Relaxed structures: MoPd12

Films of MoPd12 with (001) faces were cut to different thicknesses. Each has the bulk's composition, and bare surfaces. The in-plane lattice was held at the bulk's, and all atoms relaxed.

The (001) surface of MoPd12 (Im-3), 3.7 Å film, relaxed in r2SCAN:
13
Lattice="7.3815 0 0 0 7.3815 0 0 0 15.8105" pbc="T T F"
Pd 1.33 0 6.616
Pd 6.052 0 6.616
Pd 3.691 1.487 6.577
Pd 3.691 5.895 6.577
Pd 1.458 2.376 7.905
Pd 5.923 2.376 7.905
Mo 3.691 3.691 7.905
Pd 1.458 5.006 7.905
Pd 5.923 5.006 7.905
Pd 1.33 0 9.195
Pd 6.052 0 9.195
Pd 3.691 1.487 9.234
Pd 3.691 5.895 9.234

The (001) surface of MoPd12 (Im-3), 3.7 Å film, relaxed in PBEsol:
13
Lattice="7.3222 0 0 0 7.3222 0 0 0 15.8105" pbc="T T F"
Pd 1.311 0 6.627
Pd 6.011 0 6.627
Pd 3.661 1.444 6.593
Pd 3.661 5.878 6.593
Pd 1.435 2.352 7.905
Pd 5.887 2.352 7.905
Mo 3.661 3.661 7.905
Pd 1.435 4.971 7.905
Pd 5.887 4.971 7.905
Pd 1.311 0 9.183
Pd 6.011 0 9.183
Pd 3.661 1.444 9.217
Pd 3.661 5.878 9.217

The (001) surface of MoPd12 (Im-3), 7.3 Å film, relaxed in r2SCAN:
26
Lattice="7.3815 0 0 0 7.3815 0 0 0 19.4717" pbc="T T F"
Pd 3.691 1.432 6.645
Pd 3.691 5.949 6.645
Pd 1.326 0 6.669
Pd 6.056 0 6.669
Pd 1.417 2.371 7.804
Pd 5.965 2.371 7.804
Pd 1.417 5.01 7.804
Pd 5.965 5.01 7.804
Mo 3.691 3.691 7.995
Pd 1.364 0 9.348
Pd 6.017 0 9.348
Pd 3.691 1.414 9.299
Pd 3.691 5.968 9.299
Pd 2.327 3.691 10.123
Pd 5.055 3.691 10.123
Pd 0 2.277 10.173
Pd 0 5.104 10.173
Mo 0 0 11.476
Pd 2.274 1.32 11.668
Pd 5.107 1.32 11.668
Pd 2.274 6.062 11.668
Pd 5.107 6.062 11.668
Pd 0 2.258 12.827
Pd 2.365 3.691 12.803
Pd 5.016 3.691 12.803
Pd 0 5.123 12.827

The (001) surface of MoPd12 (Im-3), 7.3 Å film, relaxed in PBEsol:
26
Lattice="7.3222 0 0 0 7.3222 0 0 0 19.4717" pbc="T T F"
Pd 1.313 0 6.701
Pd 6.009 0 6.701
Pd 3.661 1.396 6.67
Pd 3.661 5.926 6.67
Pd 1.4 2.346 7.831
Pd 5.922 2.346 7.831
Pd 1.4 4.976 7.831
Pd 5.922 4.976 7.831
Mo 3.661 3.661 7.972
Pd 3.661 1.399 9.302
Pd 3.661 5.923 9.302
Pd 1.352 0 9.357
Pd 5.971 0 9.357
Pd 2.309 3.661 10.114
Pd 5.013 3.661 10.114
Pd 0 2.262 10.17
Pd 0 5.06 10.17
Mo 0 0 11.5
Pd 2.261 1.315 11.64
Pd 5.061 1.315 11.64
Pd 2.261 6.007 11.64
Pd 5.061 6.007 11.64
Pd 0 2.265 12.802
Pd 2.348 3.661 12.771
Pd 4.974 3.661 12.771
Pd 0 5.057 12.802

The (001) surface of MoPd12 (Im-3), 11.0 Å film, relaxed in r2SCAN:
39
Lattice="7.3815 0 0 0 7.3815 0 0 0 23.1328" pbc="T T F"
Pd 1.32 0 6.629
Pd 6.062 0 6.629
Pd 3.691 1.43 6.62
Pd 3.691 5.952 6.62
Pd 1.419 2.367 7.796
Pd 5.963 2.367 7.796
Pd 1.419 5.014 7.796
Pd 5.963 5.014 7.796
Mo 3.691 3.691 7.968
Pd 1.354 0 9.3
Pd 6.027 0 9.3
Pd 3.691 1.412 9.262
Pd 3.691 5.97 9.262
Pd 2.325 3.691 10.123
Pd 5.057 3.691 10.123
Pd 0 2.274 10.196
Pd 0 5.107 10.196
Mo 0 0 11.566
Pd 2.261 1.354 11.566
Pd 5.12 1.354 11.566
Pd 2.261 6.027 11.566
Pd 5.12 6.027 11.566
Pd 0 2.274 12.936
Pd 0 5.107 12.936
Pd 2.325 3.691 13.01
Pd 5.057 3.691 13.01
Pd 1.354 0 13.832
Pd 6.027 0 13.832
Pd 3.691 1.412 13.871
Pd 3.691 5.97 13.871
Mo 3.691 3.691 15.164
Pd 1.419 2.367 15.337
Pd 5.963 2.367 15.337
Pd 1.419 5.014 15.337
Pd 5.963 5.014 15.337
Pd 1.32 0 16.504
Pd 6.062 0 16.504
Pd 3.691 1.43 16.513
Pd 3.691 5.952 16.513

The (001) surface of MoPd12 (Im-3), 11.0 Å film, relaxed in PBEsol:
39
Lattice="7.3222 0 0 0 7.3222 0 0 0 23.1328" pbc="T T F"
Pd 1.307 0 6.67
Pd 6.015 0 6.67
Pd 3.661 1.394 6.664
Pd 3.661 5.928 6.664
Pd 1.401 2.343 7.834
Pd 5.921 2.343 7.834
Pd 1.401 4.979 7.834
Pd 5.921 4.979 7.834
Mo 3.661 3.661 7.967
Pd 1.345 0 9.317
Pd 5.977 0 9.317
Pd 3.661 1.4 9.284
Pd 3.661 5.922 9.284
Pd 2.308 3.661 10.133
Pd 5.015 3.661 10.133
Pd 0 2.263 10.207
Pd 0 5.059 10.207
Mo 0 0 11.566
Pd 2.247 1.346 11.566
Pd 5.076 1.346 11.566
Pd 2.247 5.977 11.566
Pd 5.076 5.977 11.566
Pd 0 2.263 12.925
Pd 0 5.059 12.925
Pd 2.308 3.661 13
Pd 5.015 3.661 13
Pd 1.345 0 13.816
Pd 5.977 0 13.816
Pd 3.661 1.4 13.848
Pd 3.661 5.922 13.848
Mo 3.661 3.661 15.166
Pd 1.401 2.343 15.299
Pd 5.921 2.343 15.299
Pd 1.401 4.979 15.299
Pd 5.921 4.979 15.299
Pd 1.307 0 16.463
Pd 6.015 0 16.463
Pd 3.661 1.394 16.468
Pd 3.661 5.928 16.468
